Crystal record: HfW2VO8 (Pmm2)

This crystal was modelled from HfTi2VO8 (Pm; itself made from TiO2 by substitution) by replacing Ti by W.

How was it computed?
PBEsol: plane-wave DFT (VASP), gave the structure

Computing times, on virtual CPUs of a shared server
Method | k-points | One run
PBEsol (VASP) | 5×8×4 | 2.1 min on 8 CPUs
One run is the wall time to compute the 12-atom cell from scratch, at fixed geometry with those k-points, plus any analysis of its bands, orbitals and charges, which differs between methods.

The density of states is a broadened average over interpolated bands, and can be 20% or more from the value at the Fermi level itself. The properties listed below are for a state without spin. A further run found that under PBEsol a magnetic state lies lower, so the missing moment comes from the set-up and isn't that functional's prediction.

Where are the atoms?
data_HfW2VO8
_symmetry_space_group_name_H-M 'Pmm2'
_symmetry_Int_Tables_number 25
_cell_length_a 3.972
_cell_length_b 6.373
_cell_length_c 8.291
_cell_angle_alpha 90
_cell_angle_beta 90
_cell_angle_gamma 90
loop_
_atom_site_label
_atom_site_fract_x
_atom_site_fract_y
_atom_site_fract_z
O1 0.5 0.5 0.1023
O2 0 0.2592 0.2819
O3 0.5 0.254 0.7176
O4 0 0.5 0.9217
O5 0.5 0 0.3721
O6 0 0 0.6093
W1 0 0.5 0.1638
W2 0.5 0 0.6007
V1 0 0 0.3802
Hf1 0.5 0.5 0.8508

What does the calculation predict?
Formation energy (eV/atom): PBEsol gives −2.237
Volume per atom (Å³): PBEsol gives 17.49
Density of states within 0.4 eV of E_F (states/eV per atom): PBEsol gives 0.54

It has no band gap in PBEsol, and the states at the Fermi level are mainly W d and V d. The machine-learned potential MACE-MPA-0 has no result, as it relaxes the crystal to another structure.